Relaxed structures: HfNi7

In HfNi7, every Hf atom was replaced by V, Ta or W. Each began in the structure of HfNi7, and the atoms and the lattice relaxed within its symmetry.

HfNi7 (P-6m2), spin-polarized, relaxed in PBEsol:
{"group": "P-6m2", "cell": {"a": 5.083, "c": 4.095}, "sites": [["Hf", "1a", 0, 0, 0], ["Ni", "1d", "1/3", "2/3", 0.5], ["Ni", "3j", 0.0042, 0.5021, 0], ["Ni", "3k", 0.353, 0.1765, 0.5]]}

VNi7 (P-6m2), relaxed in PBEsol:
{"group": "P-6m2", "cell": {"a": 4.939, "c": 3.996}, "sites": [["Ni", "1d", "1/3", "2/3", 0.5], ["Ni", "3j", 0.0022, 0.5011, 0], ["Ni", "3k", 0.3356, 0.1678, 0.5], ["V", "1a", 0, 0, 0]]}

VNi7 (P-6m2), relaxed in HSE06:
{"group": "P-6m2", "cell": {"a": 4.952, "c": 3.995}, "sites": [["Ni", "1d", "1/3", "2/3", 0.5], ["Ni", "3j", 0.0028, 0.5014, 0], ["Ni", "3k", 0.3333, 0.1667, 0.5], ["V", "1a", 0, 0, 0]]}

TaNi7 (P-6m2), relaxed in HSE06:
{"group": "P-6m2", "cell": {"a": 5.047, "c": 4.073}, "sites": [["Ni", "1d", "1/3", "2/3", 0.5], ["Ni", "3j", 0.004, 0.502, 0], ["Ni", "3k", 0.3428, 0.1714, 0.5], ["Ta", "1a", 0, 0, 0]]}

WNi7 (P-6m2), relaxed in HSE06:
{"group": "P-6m2", "cell": {"a": 5.007, "c": 4.054}, "sites": [["Ni", "1d", "1/3", "2/3", 0.5], ["Ni", "3j", 0.0029, 0.5014, 0], ["Ni", "3k", 0.3365, 0.1682, 0.5], ["W", "1a", 0, 0, 0]]}

VNi7 (P-6m2), held on the lattice of HfNi7, spin-polarized, relaxed in PBEsol:
{"group": "P-6m2", "cell": {"a": 5.083, "c": 4.095}, "sites": [["Ni", "1d", "1/3", "2/3", 0.5], ["Ni", "3j", 0.0027, 0.5013, 0], ["Ni", "3k", 0.3349, 0.1674, 0.5], ["V", "1a", 0, 0, 0]]}

VNi7 (P-6m2), held on the lattice of HfNi7, spin-polarized, relaxed in r2SCAN (doubtful):
{"group": "P-6m2", "cell": {"a": 5.1, "c": 4.121}, "sites": [["Ni", "1d", "1/3", "2/3", 0.5], ["Ni", "3j", 0.0016, 0.5008, 0], ["Ni", "3k", 0.336, 0.168, 0.5], ["V", "1a", 0, 0, 0]]}

VNi7 (P-6m2), held on the lattice of HfNi7, spin-polarized, relaxed in HSE06 (doubtful):
{"group": "P-6m2", "cell": {"a": 5.259, "c": 4.093}, "sites": [["Ni", "1d", "1/3", "2/3", 0.5], ["Ni", "3j", 0.0007, 0.5003, 0], ["Ni", "3k", 0.346, 0.173, 0.5], ["V", "1a", 0, 0, 0]]}
